Relaxed structures: BaPdSn2

The crystal structure of BaPdSn2 was changed from Cmcm to C2/c or Pnma. The composition was held, and the atoms and the lattice relaxed within each structure's symmetry.

BaPdSn2 (Cmcm), relaxed in r2SCAN (VASP):
{"group": "Cmcm", "cell": {"a": 4.463, "b": 12.875, "c": 7.744}, "sites": [["Ba", "4c", 0, 0.0547, 0.75], ["Pd", "4c", 0, 0.2173, 0.25], ["Sn", "8f", 0, 0.3339, 0.5542]]}

BaPdSn2 (Cmcm), relaxed in PBEsol (GPAW):
{"group": "Cmcm", "cell": {"a": 4.44, "b": 12.589, "c": 7.648}, "sites": [["Ba", "4c", 0, 0.0558, 0.75], ["Pd", "4c", 0, 0.2158, 0.25], ["Sn", "8f", 0, 0.3364, 0.5527]]}

BaPdSn2 (C2/c), relaxed in PBEsol (GPAW):
{"group": "C2/c", "cell": {"a": 6.603, "b": 11.933, "c": 6.152, "beta": 116.5}, "sites": [["Ba", "4e", 0, 0.1202, 0.75], ["Pd", "4e", 0, 0.2179, 0.25], ["Sn", "8f", 0.1045, 0.3878, 0.5723]]}

BaPdSn2 (Pnma), relaxed in PBEsol (GPAW):
{"group": "Pnma", "cell": {"a": 8.798, "b": 7.412, "c": 6.378}, "sites": [["Ba", "4c", 0.0367, 0.75, 0.8878], ["Pd", "4c", 0.0942, 0.25, 0.6323], ["Sn", "8d", 0.1761, 0.5553, 0.3956]]}
